Trigonal Gd2Mn12Co5 from first principles

The starting structure is that of Ce2Fe12Co5 (R-3m), with Ce replaced by Gd, and Fe replaced by Mn.

Method
VASP relaxed the atoms and the lattice in PBE+U, with PBE PAW potentials (Mn_pv, Co, Gd), a 520 eV cutoff, Gaussian smearing of 0.1 eV, U = 6 eV on Gd f and 4×4×4 k-points along the computed cell's own vectors. The spins are collinear and spin–orbit coupling is left out, so no moment has an orbital part. An atom's moment is the part within a sphere round it, so the atoms' moments needn't add up to the cell's. In a test, such moments on V to Ni lay typically 0.2 to 0.4 μB from measured ordered moments. In a test, a search of spin orders like the one below ended with antiparallel spins for three in four known antiferromagnets, and with parallel ones for seven in eight ferromagnets.

Computing times, on virtual CPUs of a shared Intel Xeon server
Method | k-points | Work | Runs | Total CPU time
PBE+U (VASP) | 4×4×4 | 1 cell of 19 atoms, relaxed | 5 | 7.4 h
A total includes any relaxation, mostly from another method's geometry, and further runs for band edges, spin states, other properties or references, whose cells and meshes can differ.

The PBE+U formation energy is against the pure elements, each relaxed by the same method, and has no fitted corrections. In a test on known compounds, such values lay typically 0.05 eV per atom from measured enthalpies, and over 0.18 in one case of ten.

Results
Net spin moment of the 19-atom cell: PBE+U gives 4.24 μB
Formation energy: PBE+U gives 0.043 eV/atom
Volume: PBE+U gives 13.30 Å³ per atom

In PBE+U the state given has antiparallel spins that don't cancel, and no gap or one of under 0.1 eV. Its spins started with sizes of 4 μB on Mn, 2.5 μB on Co and 7 μB on Gd. The crystal was first relaxed from a start with the spin of Gd opposed to those of the 3d metals, and one other pattern of signs was then tried at that geometry. The first state is the one given. The other had antiparallel spins that don't cancel, with a net moment of 23.52 μB for this cell, and lay 12 meV per atom of Co, Gd or Mn above it. An order that wasn't tried may lie lower. The relaxation kept the symmetry of the atoms and their starting spins. Any distortions of under 0.02 Å were then averaged out.

As the formation energy is positive, the crystal is unstable against its elements in this method.

Structure
The crystal is trigonal (R-3m). Its 19-atom cell in JSON:
{"lattice_angstrom": [[4.2979, 2.4814, 3.9491], [-4.2979, 2.4814, 3.9491], [0.0, -4.9628, 3.9491]], "species": ["Mn", "Mn", "Mn", "Mn", "Mn", "Mn", "Mn", "Mn", "Mn", "Mn", "Mn", "Mn", "Co", "Co", "Co", "Co", "Co", "Gd", "Gd"], "fractional": [[0.2682, 0.0, 0.7318], [0.7318, 0.2682, 0.0], [0.0, 0.7318, 0.2682], [0.2682, 0.7318, 0.0], [0.0, 0.2682, 0.7318], [0.7318, 0.0, 0.2682], [0.3512, 0.8733, 0.3512], [0.3512, 0.3512, 0.8733], [0.8733, 0.3512, 0.3512], [0.6488, 0.1267, 0.6488], [0.6488, 0.6488, 0.1267], [0.1267, 0.6488, 0.6488], [0.0, 0.5, 0.0], [0.0, 0.0, 0.5], [0.5, 0.0, 0.0], [0.899, 0.899, 0.899], [0.101, 0.101, 0.101], [0.6508, 0.6508, 0.6508], [0.3492, 0.3492, 0.3492]]}

Spin moments in μB, in the same order of atoms:
PBE+U: 1.20 1.20 1.20 1.20 1.20 1.20 −2.67 −2.67 −2.67 −2.67 −2.67 −2.67 0.09 0.09 0.09 −0.88 −0.88 6.96 6.96